Computed properties of As4O4SeTe (C2/m)

This crystal was built from Bi4O4SeTe (C2/m; itself made from Bi2O2Se by substitution) by replacing Bi by As.

Method
PBE: plane-wave DFT (VASP), gave the structure
MACE-MPA-0: machine-learned potential, relaxed for itself

Computing times, on virtual CPUs of a shared server
Method | k-points | One run
PBE (VASP) | 9×9×5 | 3.8 min on 4 CPUs
MACE-MPA-0 | n/a | under 1 s on 1 CPU
One run is the wall time to compute the 10-atom cell from scratch, at fixed geometry with those k-points, plus any analysis of its bands, orbitals and charges, which differs between methods.

The cell's proportions changed by 30% as it relaxed. A machine-learned potential finds that this structure, once disturbed, distorts and gains at least 171 meV per atom. Spin-orbit coupling is left out of the properties listed below, though the crystal holds Te.

Structure
Monoclinic, C2/m (No. 12), with a = 11.944 Å, b = 3.652 Å, c = 8.920 Å, β = 99.4°
O 4i (0.7415, 0, 0.102), 4i (0.2536, 0, 0.397)
Se 2c (0, 0, 1/2)
Te 2a (0, 0, 0)
As 4i (0.3419, 0, 0.090), 4i (0.3483, 0, 0.579)

Te has 4 As at 2.83 Å.

Properties
Band gap (eV): PBE gives 0.29
Formation energy (eV/atom): PBE gives −0.531, MACE-MPA-0 gives −0.644
Volume per atom (Å³): PBE gives 19.19, MACE-MPA-0 gives 20.50

Stability
At 0 K, MACE-MPA-0 finds it unstable, with imaginary vibration at the zone centre (down to 210i cm⁻¹).